Relaxed structures: YScAlN3

In YScAlN3, a fraction x of the Sc atoms was replaced by Ga. Every composition used one cell of 12 atoms with 2 of these sites, and the atoms and the lattice relaxed.

YGaAlN3 (Imm2), relaxed in PBEsol (VASP):
{"group": "Imm2", "cell": {"a": 3.075, "b": 4.587, "c": 9.241}, "sites": [["Al", "2a", 0, 0, 0.3327], ["Ga", "2a", 0, 0, 0.6724], ["N", "2b", 0, 0.5, 0.3141], ["N", "2b", 0, 0.5, 0.6892], ["N", "2b", 0, 0.5, 0.9877], ["Y", "2a", 0, 0, 0.004]]}
